Relaxed structures: Ba2BiTaO6

In Ba2BiTaO6, every Ba atom was replaced by Ca or Pb. Each began in the structure of Ba2BiTaO6, and the atoms and the lattice relaxed within its symmetry.

Ca2BiTaO6 (P4/mmm), unstable to distortion according to a learned potential, relaxed in PBE (GPAW):
{"group": "P4/mmm", "cell": {"a": 4.236, "c": 8.467}, "sites": [["Bi", "1b", 0, 0, 0.5], ["Ca", "2h", 0.5, 0.5, 0.2541], ["O", "2e", 0, 0.5, 0.5], ["O", "2f", 0, 0.5, 0], ["O", "2g", 0, 0, 0.2279], ["Ta", "1a", 0, 0, 0]]}

Pb2BiTaO6 (P4/mmm), unstable to distortion according to a learned potential, relaxed in PBE (GPAW):
{"group": "P4/mmm", "cell": {"a": 4.271, "c": 8.591}, "sites": [["Bi", "1b", 0, 0, 0.5], ["O", "2e", 0, 0.5, 0.5], ["O", "2f", 0, 0.5, 0], ["O", "2g", 0, 0, 0.2258], ["Pb", "2h", 0.5, 0.5, 0.2602], ["Ta", "1a", 0, 0, 0]]}
